Crystal record: CsSeO4 (P-1)

This crystal was modelled from KSO4 (P-1) by replacing S by Se, then replacing K by Cs. Relaxed with PBEsol (VASP) in place of PBEsol (our DFT code), this cell has proportions that differ by 2%, so its geometry is uncertain.

PBEsol: plane-wave DFT (our DFT code), gave the structure
HSE06: hybrid DFT (our DFT code), relaxed for itself
MACE-MPA-0: machine-learned potential, relaxed for itself

Computing times, on virtual CPUs of a shared AMD EPYC server
Method | k-points | One run
PBEsol (our DFT code) | 5×5×4 | 70 s on 1 CPU
r2SCAN (our DFT code) | 5×5×4 | 62 s on 1 CPU
OFR2 (VASP) | 5×5×4 | not given
HSE06 (our DFT code) | 3×3×3 | 94 s on 1 CPU
HISS (our DFT code) | 3×3×3 | 87 s on 1 CPU
MACE-MPA-0 | n/a | under 1 s on 1 CPU
One run is the wall time to compute the 12-atom cell from scratch, at fixed geometry with those k-points, plus any analysis of its bands, orbitals and charges, which differs between methods. Semilocal runs correct the energies, forces and stresses of HSE06 (our DFT code) and HISS (our DFT code) for a coarse k-mesh, and a single run's time leaves them out.

The HSE06 k-mesh is coarse, which can put its gap about 0.05 eV off.

The crystal is triclinic (P-1). Its primitive cell in POSCAR format:
CsSeO4
1.0
5.7057 0.1822 -0.0022
0.0024 5.9686 -0.1858
-1.98 -2.1618 7.2205
O Se Cs
8 2 2
Direct
0.2205 0.1139 0.8269
0.7795 0.8861 0.1731
0.3146 0.4333 0.6569
0.6854 0.5667 0.3431
0.3089 0.7246 0.1206
0.6911 0.2754 0.8794
0.4199 0.9638 0.5475
0.5801 0.0362 0.4525
0.4116 0.2253 0.7495
0.5884 0.7747 0.2505
0.126 0.2999 0.2261
0.874 0.7001 0.7739

Property | Method and value
Band gap (eV) | PBEsol gives 3.39, HSE06 gives 5.85
Formation energy (eV/atom) | PBEsol gives −1.017, HSE06 gives −0.941, MACE-MPA-0 gives −1.126
Volume per atom (Å³) | PBEsol gives 20.30, HSE06 gives 21.79, MACE-MPA-0 gives 21.13
Mean static permittivity | PBEsol gives 6.5
Bulk modulus (GPa) | PBEsol gives 10, HSE06 gives 11, MACE-MPA-0 gives 11

In PBEsol the gap is nearly direct; the valence edge is mainly O p. Local-orbital LDA in the program CP2K has no result, as its relaxation didn't settle in 14 steps.

At 0 K, PBEsol finds no imaginary vibration at the zone centre, though MACE-MPA-0 finds a vibration that is very soft or unstable.